Relaxed structures: InGa2P3

In strained InGa2P3, one P atom in 12 (next to 3 Ga and 1 In) was replaced by Ge, As or Sn. All runs used one cell of 24 atoms, in which the atoms and the lattice normal to the strained plane relaxed.

InGa2P3 (Cm), under -3.6% of biaxial strain in the (11-20) plane ({110} on the underlying cubic axes), relaxed in PBE:
{"group": "Cm", "cell": {"a": 6.677, "b": 4.097, "c": 9.479, "beta": 90.0}, "sites": [["Ga", "2a", 0.1701, 0.5, 0.342], ["Ga", "2a", 0.3326, 0, 0.6614], ["In", "2a", 0.0072, 0, 0.9995], ["P", "2a", 0.1648, 0.5, 0.0971], ["P", "2a", 0.3313, 0, 0.4152], ["P", "2a", 0.4939, 0.5, 0.7348]]}

Ge substituting for P (next to 3 Ga and 1 In) in InGa2P3 (Cm), under -3.6% of biaxial strain in the (11-20) plane ({110} on the underlying cubic axes), 1 in 12, relaxed in PBE:
24
Lattice="0 6.6767 4.1306 0 6.6767 -4.1306 -9.4787 0 -4.1306" pbc="T T T"
In -9.462 3.383 -6.198
In -9.471 0.051 -4.131
Ga -3.245 4.472 -4.131
Ge -6.955 6.604 -4.131
P -3.955 8.889 -4.131
Ga -6.286 8.952 -4.131
Ga -3.271 1.133 -2.056
P -6.957 3.303 -2.065
In -9.462 3.383 -2.063
Ga -3.271 7.81 -2.075
P -0.953 7.775 -2.078
P -6.957 9.98 -2.066
P -3.917 12.2 -2.085
Ga -6.257 12.254 -2.094
P -3.917 5.524 -2.046
Ga -6.257 5.577 -2.037
P -0.893 4.431 0
Ga -3.204 4.468 0
P -6.958 6.628 0
In -0.017 6.766 0
Ga -6.273 8.902 0
P -3.938 8.879 0
P -0.916 11.103 0
P -0.953 7.775 2.078

As substituting for P (next to 3 Ga and 1 In) in InGa2P3 (Cm), under -3.6% of biaxial strain in the (11-20) plane ({110} on the underlying cubic axes), 1 in 12, relaxed in PBE:
24
Lattice="0 6.6767 4.1219 0 6.6767 -4.1219 -9.4787 0 -4.1219" pbc="T T T"
In -9.47 3.394 -6.188
Ga -3.244 4.476 -4.122
As -6.972 6.619 -4.122
Ga -6.264 8.937 -4.122
P -3.937 8.895 -4.122
Ga -3.254 1.14 -2.054
P -6.963 3.29 -2.059
In -9.47 3.394 -2.056
P -3.919 5.544 -2.052
Ga -3.254 7.817 -2.068
P -0.933 7.788 -2.074
P -6.963 9.967 -2.063
Ga -6.251 12.211 -2.109
P -3.919 12.22 -2.07
Ga -6.251 5.535 -2.013
In -0.001 0.05 0
P -0.906 4.427 0
Ga -3.219 4.468 0
P -6.967 6.637 0
In -0.066 6.741 0
Ga -6.262 8.9 0
P -3.93 8.886 0
P -0.919 11.114 0
P -0.933 7.788 2.074

Sn substituting for P (next to 3 Ga and 1 In) in InGa2P3 (Cm), under -3.6% of biaxial strain in the (11-20) plane ({110} on the underlying cubic axes), 1 in 12, relaxed in PBE:
24
Lattice="0 6.6767 4.1888 0 6.6767 -4.1888 -9.4787 0 -4.1888" pbc="T T T"
In -9.469 3.405 -6.292
Ga -3.245 4.463 -4.189
Sn -6.979 6.56 -4.189
P -3.964 8.88 -4.189
Ga -6.273 9.065 -4.189
Ga -6.207 12.215 -2.22
Ga -3.293 1.126 -2.075
P -6.961 3.291 -2.098
In -9.469 3.405 -2.086
P -3.876 5.496 -2.056
Ga -3.293 7.803 -2.114
P -0.977 7.804 -2.141
P -6.961 9.968 -2.091
P -3.876 12.173 -2.133
Ga -6.207 5.538 -1.969
In -0.007 0.053 0
Ga -3.15 4.44 0
P -0.848 4.434 0
P -6.962 6.625 0
In -0.18 6.828 0
Ga -6.253 8.894 0
P -3.925 8.865 0
P -0.911 11.102 0
P -0.977 7.804 2.141
